Orthorhombic Ag2La4HgSn from first principles

This crystal was built from Mg2La4HgSn (Pmmm; itself made from MgLa2Al by substitution) by replacing Mg by Ag.

Method
Our DFT code relaxed the cell in r2SCAN, with our DFT code's soft PAW datasets, plane waves to 500 eV, Gaussian smearing of 0.1 eV. A copy was also relaxed with the hybrid HSE06 (our DFT code), PBEsol (our DFT code) and OFR2 (VASP).

Computing times, on virtual CPUs of a shared AMD EPYC server
Method | k-points | One run
r2SCAN (our DFT code) | 9×5×5 | 1.9 min on 1 CPU
PBEsol (our DFT code) | 9×5×5 | 72 s on 1 CPU
OFR2 (VASP) | 9×5×5 | not given
HSE06 (our DFT code) | 7×4×4 | 2.8 min on 4 CPUs
HISS (our DFT code) | 7×4×4 | 3.3 min on 4 CPUs
One run is the wall time to compute the 8-atom cell from scratch, at fixed geometry with those k-points, plus any analysis of its bands, orbitals and charges, which differs between methods.

The cell's proportions changed by 24% as it relaxed. HSE06 tends to make a metal's bands too wide and its moments too large, so a GGA is often nearer to measurement. OFR2 is an orbital-free form of r2SCAN, made for metals, which takes the density's Laplacian in place of the kinetic energy density. The density of states is a broadened average over interpolated bands, and can be 20% or more from the value at the Fermi level itself.

Structure
{"space_group": "Pmmm (No. 47)", "abc_angstrom": [3.825, 7.723, 7.867], "angles": [90, 90, 90], "sites": [["Ag", "1c", 0, 0, 0.5], ["Ag", "1g", 0, 0.5, 0.5], ["Sn", "1a", 0, 0, 0], ["La", "4v", 0.5, 0.2502, 0.2571], ["Hg", "1e", 0, 0.5, 0]]}

Properties
Property | r2SCAN | HSE06 | PBEsol | OFR2
Formation energy (eV/atom) | −0.491 | −0.504 | −0.452 | −0.469
Volume per atom (Å³) | 29.05 | 29.34 | 27.59 | 27.96
Bulk modulus (GPa) | n/a | 52 | 57 | n/a
Density of states within 0.4 eV of E_F (states/eV per atom) | 0.90 | 0.74 | 0.96 | 0.95
Shear modulus (GPa) | n/a | 20 | 17 | n/a
Debye temperature from elasticity (K) | n/a | 176 | 159 | n/a

It has no band gap in r2SCAN, and the states at the Fermi level are mainly La d. It has none in HSE06 or HISS either. The machine-learned potential PET-OMAD-S has no result, as it relaxes the crystal to another structure.

Stability
At 0 K, r2SCAN finds a vibration that is very soft or unstable, though the hybrid HISS in our DFT code finds no imaginary vibration at the zone centre.